Relaxed structures: Nb3Rh

The amount of Cd in Nb3Rh was varied, by putting it in place of one Rh atom in cells of 32 and 16 atoms. In each cell the atoms and the lattice relaxed.

Cd substituting for Rh in Nb3Rh (Pm-3n), 12.5% Cd, relaxed in r2SCAN (VASP):
{"group": "Im-3", "cell": {"a": 10.324}, "sites": [["Cd", "2a", 0, 0, 0], ["Nb", "24g", 0, 0.1268, 0.2544], ["Nb", "24g", 0, 0.3753, 0.2506], ["Rh", "6b", 0, 0, 0.5], ["Rh", "8c", 0.25, 0.25, 0.25]]}

Cd substituting for Rh in Nb3Rh (Pm-3n), 12.5% Cd, relaxed in PBEsol (VASP):
{"group": "Im-3", "cell": {"a": 10.239}, "sites": [["Cd", "2a", 0, 0, 0], ["Nb", "24g", 0, 0.1268, 0.2546], ["Nb", "24g", 0, 0.3752, 0.2505], ["Rh", "6b", 0, 0, 0.5], ["Rh", "8c", 0.25, 0.25, 0.25]]}

Cd substituting for Rh in Nb3Rh (Pm-3n), 25% Cd, relaxed in r2SCAN (VASP):
{"group": "Fm-3", "cell": {"a": 10.355}, "sites": [["Cd", "4a", 0, 0, 0], ["Nb", "48h", 0, 0.1266, 0.2543], ["Rh", "4b", 0, 0, 0.5], ["Rh", "8c", 0.25, 0.25, 0.25]]}

Cd substituting for Rh in Nb3Rh (Pm-3n), 25% Cd, relaxed in PBEsol (VASP):
{"group": "Fm-3", "cell": {"a": 10.27}, "sites": [["Cd", "4a", 0, 0, 0], ["Nb", "48h", 0, 0.1268, 0.2546], ["Rh", "4b", 0, 0, 0.5], ["Rh", "8c", 0.25, 0.25, 0.25]]}
